Relaxed structures: ScIn2AlO6

Hydrostatic pressure was applied to ScIn2AlO6. The atoms and the lattice relaxed at each pressure.

ScIn2AlO6 (R3), at 5 GPa, relaxed in PBEsol (GPAW):
{"group": "R3", "cell": {"a": 5.24, "c": 13.881}, "sites": [["Al", "3a", 0, 0, 0.3485], ["In", "3a", 0, 0, 0.1353], ["In", "3a", 0, 0, 0.8592], ["O", "9b", 0.0002, 0.286, 0.2567], ["O", "9b", 0.0432, 0.7056, 0.4141], ["Sc", "3a", 0, 0, 0.6446]]}

ScIn2AlO6 (R3), at 10 GPa, relaxed in PBEsol (GPAW):
{"group": "R3", "cell": {"a": 5.21, "c": 13.718}, "sites": [["Al", "3a", 0, 0, 0.6514], ["In", "3a", 0, 0, 0.1405], ["In", "3a", 0, 0, 0.8657], ["O", "9b", 0.0001, 0.2855, 0.7433], ["O", "9b", 0.0039, 0.6265, 0.9188], ["Sc", "3a", 0, 0, 0.3561]]}

ScIn2AlO6 (R3), at 15 GPa, relaxed in PBEsol (GPAW):
{"group": "R3", "cell": {"a": 5.183, "c": 13.562}, "sites": [["Al", "3a", 0, 0, 0.6512], ["In", "3a", 0, 0, 0.1401], ["In", "3a", 0, 0, 0.8668], ["O", "9b", 0.0004, 0.2851, 0.7432], ["O", "9b", 0.0036, 0.6253, 0.9185], ["Sc", "3a", 0, 0, 0.3569]]}
